Relaxed structures: Bi2Sb2SeTe5

Sheets with different numbers of (001) layers were taken from layered Bi2Sb2SeTe5, stacked as in the bulk. Indices refer to the conventional cell of the ordered crystal (Pm). On the hexagonal axes of the simpler crystal in which Se and Te aren't told apart, (001) is of the type {0001}. Each sheet stands free in vacuum, and its atoms and in-plane lattice relaxed.

Bi2Sb2SeTe5 (Pm), relaxed in PBE+D3(BJ):
{"group": "Pm", "cell": {"a": 7.415, "b": 4.285, "c": 10.274, "beta": 103.72}, "sites": [["Bi", "1a", 0.4033, 0, 0.1839], ["Bi", "1b", 0.8907, 0.5, 0.1955], ["Sb", "1a", 0.5965, 0, 0.8133], ["Sb", "1b", 0.1085, 0.5, 0.8045], ["Se", "1b", 0.4981, 0.5, 0.9936], ["Te", "1a", 0.2138, 0, 0.6317], ["Te", "1a", 0.7885, 0, 0.3768], ["Te", "1a", 0.9979, 0, 0.9944], ["Te", "1b", 0.2897, 0.5, 0.3611], ["Te", "1b", 0.7131, 0.5, 0.6452]]}

A sheet of Bi2Sb2SeTe5 (Pm), 1 layer, relaxed in PBE+D3(BJ):
10
Lattice="7.363 0 0 0 4.2542 0 0 0 20.4459" pbc="T T F"
Te 2.456 0 6.477
Te 6.113 2.127 6.612
Sb 1.269 2.127 8.213
Sb 4.84 0 8.294
Te 7.359 0 10.123
Se 3.68 2.127 10.109
Bi 2.532 0 12.039
Bi 6.087 2.127 12.152
Te 1.259 2.127 13.807
Te 4.9 0 13.972

A sheet of Bi2Sb2SeTe5 (Pm), 2 layers, relaxed in PBE+D3(BJ):
20
Lattice="7.383 0 0 0 4.2695 0 0 0 30.529" pbc="T T F"
Te 2.49 0 6.516
Te 6.16 2.135 6.648
Sb 1.306 2.135 8.245
Sb 4.886 0 8.317
Se 3.718 2.135 10.134
Te 0.022 0 10.15
Bi 2.568 0 12.042
Bi 6.137 2.135 12.17
Te 1.299 2.135 13.824
Te 4.939 0 13.987
Te 0.079 0 16.543
Te 3.728 2.135 16.683
Sb 6.259 2.135 18.274
Sb 2.46 0 18.377
Te 4.994 0 20.177
Se 1.301 2.135 20.169
Bi 0.146 0 22.099
Bi 3.71 2.135 22.201
Te 6.253 2.135 23.853
Te 2.527 0 24.015

A sheet of Bi2Sb2SeTe5 (Pm), 3 layers, relaxed in PBE+D3(BJ):
30
Lattice="7.384 0 0 0 4.2762 0 0 0 40.6121" pbc="T T F"
Te 2.494 0 6.552
Te 6.163 2.138 6.684
Sb 1.31 2.138 8.278
Sb 4.89 0 8.351
Te 0.028 0 10.183
Se 3.724 2.138 10.167
Bi 2.576 0 12.072
Bi 6.145 2.138 12.198
Te 1.308 2.138 13.855
Te 4.95 0 14.017
Te 0.102 0 16.569
Te 3.756 2.138 16.709
Sb 6.292 2.138 18.301
Sb 2.49 0 18.394
Te 5.02 0 20.205
Se 1.33 2.138 20.193
Bi 0.178 0 22.108
Bi 3.746 2.138 22.226
Te 6.294 2.138 23.882
Te 2.557 0 24.044
Te 5.09 0 26.596
Te 1.358 2.138 26.736
Sb 3.891 2.138 28.329
Sb 0.091 0 28.429
Te 2.626 0 30.228
Se 6.319 2.138 30.219
Bi 5.165 0 32.147
Bi 1.347 2.138 32.251
Te 3.89 2.138 33.9
Te 0.163 0 34.062
